Relaxed structures: BaNiO3

In BaNiO3, one Ba atom in 6 was replaced by Ca, Sc or Lu. All runs used one cell of 30 atoms, in which the atoms and the lattice relaxed.

Ca substituting for Ba in BaNiO3 (P63/mmc), 1 in 6, relaxed in HSE06:
{"group": "R32", "cell": {"a": 9.657, "c": 14.309}, "sites": [["Ba", "6c", 0, 0, 0.1699], ["Ba", "9d", 0, 0.3316, 0], ["Ca", "3b", 0, 0, 0.5], ["Ni", "18f", 0.0021, 0.6745, 0.4166], ["O", "9d", 0, 0.8085, 0], ["O", "9e", 0, 0.528, 0.5], ["O", "18f", 0.0044, 0.8181, 0.3305], ["O", "18f", 0.014, 0.523, 0.168]]}

Ca substituting for Ba in BaNiO3 (P63/mmc), 1 in 6, relaxed in PBEsol:
{"group": "R32", "cell": {"a": 9.553, "c": 14.333}, "sites": [["Ba", "6c", 0, 0, 0.3306], ["Ba", "9e", 0, 0.3318, 0.5], ["Ca", "3a", 0, 0, 0], ["Ni", "18f", 0.0019, 0.6748, 0.9166], ["O", "9d", 0, 0.5251, 0], ["O", "9e", 0, 0.812, 0.5], ["O", "18f", 0.0038, 0.821, 0.8302], ["O", "18f", 0.0154, 0.5202, 0.6678]]}

Ca substituting for Ba in BaNiO3 (P63/mmc), 1 in 6, relaxed in r2SCAN:
{"group": "R32", "cell": {"a": 9.659, "c": 14.327}, "sites": [["Ba", "6c", 0, 0, 0.1686], ["Ba", "9d", 0, 0.332, 0], ["Ca", "3b", 0, 0, 0.5], ["Ni", "18f", 0.002, 0.6746, 0.4166], ["O", "9d", 0, 0.8104, 0], ["O", "9e", 0, 0.5264, 0.5], ["O", "18f", 0.004, 0.8195, 0.3306], ["O", "18f", 0.0147, 0.5217, 0.1679]]}

Sc substituting for Ba in BaNiO3 (P63/mmc), 1 in 6, spin-polarized, relaxed in HSE06 (doubtful: the result may have an error that comes from the set-up or the analysis):
30
Lattice="5.3772 -0.255 4.567 -3.0871 4.7088 4.7855 -3.0102 -5.0467 5.1742" pbc="T T T"
Ni -0.048 0.09 0.104
Ni -0.176 -0.106 2.478
O -1.524 -0.967 3.575
O 0.983 -0.892 3.71
O -0.254 1.204 3.777
Ni -0.338 -0.257 4.872
Sc -2.661 -1.543 5.141
Ba 2.517 -1.903 5.777
Ba -0.349 3.068 5.814
O -1.814 0.305 5.859
O 4.026 0.421 5.854
O -0.523 -1.761 5.961
O -3.184 3.295 5.951
O 0.775 0.39 6.145
O -1.933 -4.387 6.618
Ni -0.424 -0.405 7.319
Ba 2.418 1.405 8.03
O 1.089 3.919 8.139
Ba -3.093 1.159 8.394
O -1.561 -1.14 8.569
O -0.34 0.968 8.577
Ba -0.445 -3.557 8.688
O 2.428 -3.68 8.771
O 1.018 -1.18 8.853
O -4.855 -0.873 8.922
Ni -0.402 -0.422 9.811
O -1.741 0.298 10.901
O -0.555 -1.79 11.055
O 0.657 0.325 11.113
Ni -0.615 -0.391 12.214

Sc substituting for Ba in BaNiO3 (P63/mmc), 1 in 6, spin-polarized, relaxed in PBEsol (doubtful: the result may have an error that comes from the set-up or the analysis):
30
Lattice="5.4354 -0.3442 4.7867 -2.7975 4.533 4.5359 -2.774 -5.1805 5.194" pbc="T T T"
Ni -0.075 -0.197 2.476
O -1.39 -1.06 3.614
O 1.148 -1.02 3.65
O -0.087 1.101 3.791
Ni -0.138 -0.392 4.869
Sc -2.651 -1.46 5.205
Ni -2.798 -5.101 5.288
Ba -0.102 2.863 5.744
O -2.862 3.051 5.655
O -1.563 0.195 5.924
Ba 2.642 -2.017 6.041
O -0.312 -1.907 5.962
O 1.023 0.24 6.134
O 4.146 0.288 6.118
O -1.611 -4.58 6.606
Ni -0.172 -0.58 7.31
Ba 2.671 1.233 8.052
O 1.419 3.676 8.104
Ba -2.766 0.954 8.356
O -1.271 -1.354 8.588
O -4.328 -1.201 8.642
O -0.024 0.754 8.609
Ba -0.104 -3.792 8.659
O 1.34 -1.413 8.663
O 2.713 -3.879 9.04
Ni -0.012 -0.707 9.77
O -0.032 -2.161 10.96
O 1.275 -0.143 11.013
O -1.237 -0.001 10.985
Ni -0.044 -0.778 12.191

Sc substituting for Ba in BaNiO3 (P63/mmc), 1 in 6, spin-polarized, relaxed in r2SCAN (doubtful: the result may have an error that comes from the set-up or the analysis):
30
Lattice="5.4062 -0.2263 4.6143 -3.0388 4.7255 4.789 -2.9602 -5.0041 5.1204" pbc="T T T"
Ni -0.152 -0.077 2.477
O -1.495 -0.948 3.582
O 1.034 -0.865 3.699
O -0.22 1.246 3.775
Ni -0.292 -0.229 4.871
Ni -3.004 -4.915 5.219
Sc -2.64 -1.526 5.164
Ba 2.547 -1.858 5.818
O -1.777 0.334 5.873
O 4.058 0.483 5.898
Ba -0.299 3.078 5.85
O -0.465 -1.742 5.972
O -3.123 3.307 5.97
O 0.839 0.434 6.135
O -1.862 -4.303 6.539
Ni -0.37 -0.356 7.315
Ba 2.473 1.433 8.081
O 1.151 3.937 8.2
Ba -3.027 1.227 8.376
Ba -0.363 -3.498 8.633
O -1.509 -1.088 8.576
O -0.28 1.043 8.558
O 2.505 -3.609 8.746
O 1.11 -1.118 8.828
O -4.749 -0.838 8.867
Ni -0.318 -0.361 9.799
O -1.657 0.364 10.911
O -0.434 -1.746 11.043
O 0.782 0.385 11.086
Ni -0.496 -0.331 12.207

Lu substituting for Ba in BaNiO3 (P63/mmc), 1 in 6, spin-polarized, relaxed in HSE06 (doubtful: the result may have an error that comes from the set-up or the analysis):
30
Lattice="5.5647 0.2205 4.8869 -2.7079 5.1441 5.0215 -2.7139 -4.7118 4.5901" pbc="T T T"
Ni 0.031 0.213 2.308
O 0.029 1.829 3.224
O -1.233 -0.415 3.5
O 1.212 -0.438 3.593
Ni -0.059 0.241 4.778
O -1.438 -3.984 5.642
O 4.413 0.981 5.892
O 1.177 0.899 5.989
O -1.323 0.924 6.051
O -0.26 -1.274 6.22
Ba 2.834 -1.318 6.18
O -2.692 3.809 6.264
Ba 0.041 3.551 6.356
Lu -2.566 -0.953 6.779
Ni -0.017 0.274 7.221
O 2.932 -3.21 8.085
O -4.104 -0.413 8.312
Ba 0.109 -2.921 8.446
O 1.238 -0.411 8.369
O 0.086 1.734 8.387
O -1.26 -0.338 8.49
Ba 2.833 1.989 8.603
O 1.675 4.561 8.667
Ba -2.692 2.256 8.834
Ni -5.365 0.398 9.531
Ni 0.12 0.344 9.624
O 1.434 0.976 10.742
O -1.026 1.154 10.826
O 0.155 -1.022 10.889
Ni 0.177 0.46 12.017

Lu substituting for Ba in BaNiO3 (P63/mmc), 1 in 6, spin-polarized, relaxed in PBEsol (doubtful: the result may have an error that comes from the set-up or the analysis):
30
Lattice="5.4701 0.1955 4.867 -2.6927 5.0528 5.0138 -2.6985 -4.6717 4.6291" pbc="T T T"
Ni 0.015 0.186 2.32
O 0.005 1.804 3.256
O -1.256 -0.473 3.506
O 1.205 -0.48 3.609
Ni -0.085 0.195 4.782
O -1.434 -3.913 5.705
O 4.293 0.964 5.891
O -1.365 0.882 6.045
O 1.148 0.885 5.981
O -0.292 -1.321 6.205
Ba 2.755 -1.336 6.171
O -2.678 3.696 6.244
Ba 0.024 3.473 6.341
Lu -2.596 -0.996 6.756
Ni -0.045 0.239 7.223
O 2.829 -3.16 8.112
O -4.052 -0.429 8.358
O 1.237 -0.441 8.365
O 0.043 1.705 8.392
Ba 0.054 -2.914 8.48
O -1.29 -0.401 8.493
Ba 2.771 1.934 8.618
O 1.587 4.449 8.625
Ba -2.695 2.16 8.832
Ni 0.097 0.299 9.626
Ni -5.344 0.362 9.563
O 1.402 0.962 10.768
O -1.086 1.089 10.825
O 0.191 -1.089 10.899
Ni 0.128 0.412 12.028

Lu substituting for Ba in BaNiO3 (P63/mmc), 1 in 6, spin-polarized, relaxed in r2SCAN (doubtful: the result may have an error that comes from the set-up or the analysis):
30
Lattice="5.551 0.1693 4.8793 -2.7093 5.0738 4.9722 -2.7134 -4.7397 4.6405" pbc="T T T"
Ni 0.026 0.187 2.32
O 0.024 1.807 3.256
O -1.246 -0.476 3.502
O 1.22 -0.491 3.598
Ni -0.071 0.18 4.783
O -1.437 -3.983 5.714
O 4.384 0.947 5.908
O 1.171 0.851 5.991
Ba 2.812 -1.395 6.142
O -1.356 0.853 6.065
O -0.273 -1.352 6.202
O -2.691 3.719 6.197
Ba 0.039 3.467 6.293
Lu -2.58 -1.061 6.753
Ni -0.027 0.201 7.223
O 2.903 -3.248 8.14
O -4.083 -0.479 8.321
O 1.255 -0.49 8.359
O 0.071 1.666 8.403
Ba 0.101 -2.993 8.468
O -1.272 -0.441 8.488
Ba 2.821 1.897 8.579
O 1.651 4.448 8.61
Ba -2.698 2.131 8.766
Ni -5.369 0.32 9.538
Ni 0.121 0.248 9.623
O 1.44 0.891 10.756
O -1.053 1.036 10.831
O 0.194 -1.15 10.878
Ni 0.17 0.343 12.018
